Crystal record: NaGaF4 (Cmcm)

This crystal was built from NaBF4 (Cmcm) by replacing B by Ga.

We optimised the atoms and lattice with plane-wave PBEsol in VASP, keeping the symmetry. We then ran the hybrid HSE06@PBE (GPAW) on the result.

Computing times, on virtual CPUs of a shared server
Method | k-points | One run
PBEsol (VASP) | 5×5×4 | not given
HSE06@PBE (GPAW) | 3×3×2 | 2.3 min on 2 CPUs
One run is the wall time to compute the 12-atom cell from scratch, at fixed geometry with those k-points, plus any analysis of its bands, orbitals and charges, which differs between methods.

The cell's proportions changed by 22% as it relaxed.

The crystal is orthorhombic (Cmcm). Its primitive cell in extended XYZ format, in Å:
12
Lattice="3.6827 -3.7845 0 3.6827 3.7845 0 0 0 6.8799" pbc="T T T"
Ga 3.683 2.629 1.72
Ga 3.683 -2.629 5.16
F 3.683 1.491 3.106
F 3.683 -1.491 6.546
F 3.683 1.491 0.334
F 3.683 -1.491 3.774
F 1.449 0.128 5.16
F 5.916 -0.128 1.72
F 5.916 0.128 5.16
F 1.449 -0.128 1.72
Na 3.683 -0.576 1.72
Na 3.683 0.576 5.16

Na has 6 F at 2.25 to 2.49 Å; Ga has 4 F at 1.78 to 1.79 Å.

Method | Band gap (eV) | Formation energy (eV/atom) | Volume per atom (Å³) | Harmonic-mean electron mass (m_e)
PBEsol | 5.60 | −2.630 | 15.98 | 0.675
HSE06@PBE | 7.97 | n/a | n/a | n/a

In PBEsol the gap is nearly direct; the valence edge is mainly F p; the conduction edge is mainly Ga s, F p and F s. Local-orbital PBE+D3(BJ) in the program SIESTA has no result, as it relaxes the crystal to another structure. r2SCAN in the program GPAW has no result, as it relaxes the crystal to another structure.